Cubic Mn4Co8Zn3In from first principles

Mn4Co8Zn3In was built from MnCo2Al (Fm-3m) by replacing Al by Zn, then replacing 25% of the Zn by In in an ordered pattern.

VASP relaxed the cell in PBEsol, with PBE PAW potentials (Mn_pv, Co, Zn, In_d), a 500 eV cutoff, Gaussian smearing of 0.1 eV. A copy was also relaxed with the machine-learned potential MACE-MPA-0 and r2SCAN (our DFT code).

Computing times, on virtual CPUs of a shared AMD EPYC server
Method | k-points | One run
PBEsol (VASP) | 6×6×6 | not given
r2SCAN (our DFT code) | 6×6×6 | 97 s on 1 CPU
MACE-MPA-0 | n/a | 1 s on 1 CPU
PBEsol+DMFT (w2dynamics) | 8×8×8 | not given
One run is the wall time to compute the 16-atom cell from scratch, at fixed geometry with those k-points, plus any analysis of its bands, orbitals and charges, which differs between methods. DMFT's k-points and times are for primitive cells, which can have fewer atoms, and one run covers its bands and all the iterations of its loop.

The formation energy's elemental references include antiferromagnetic fcc Mn. The orbital moments come from the runs for the magnetic anisotropy, which add spin-orbit coupling to each method's collinear density on a finer k-mesh than the one listed (in the first method, 8×8×8), with the spins along a cube axis. The element is Mn. Such a moment is a mean over its atoms, is positive along an atom's spin, and counts only what lies near the atom, in a way that differs between programs. In tests, PBEsol's were about right for Ni, but 25 to 40% below the measured ones for Fe and Co. The spins were started parallel, and another order may lie lower.

Cubic, Pm-3m (No. 221), with a = 5.677 Å
In 1b (1/2, 1/2, 1/2)
Zn 3d (0, 0, 1/2)
Mn 1a (0, 0, 0), 3c (0, 1/2, 1/2)
Co 8g (0.242, 0.242, 0.242)

Method | Formation energy (eV/atom) | Spin moment per atom (μB) | Volume per atom (Å³) | Orbital moment of the most magnetic element (μB)
PBEsol | 0.027 | 0.89 | 11.44 | 0.018
MACE-MPA-0 | 0.011 | n/a | 12.31 | n/a
r2SCAN | n/a | 1.46 | n/a | n/a

It has no band gap in PBEsol, and the states at the Fermi level are mainly Co d and Mn d. Dynamical mean-field theory (PBEsol+DMFT in w2dynamics; U = 7.3 eV and J = 0.88 eV on Co d; U = 6 eV and J = 0.76 eV on Mn d) describes the paramagnet at 600 K. Such results depend on U and J. The paramagnet is a bad metal, in which d electrons of Mn scatter too strongly to form quasiparticles, so it has no mass enhancement. It has unscreened d moments of up to 3.2 μB.

At 0 K, PBEsol in our DFT code finds no imaginary vibration at the zone centre. In PBEsol it is unstable against its elements.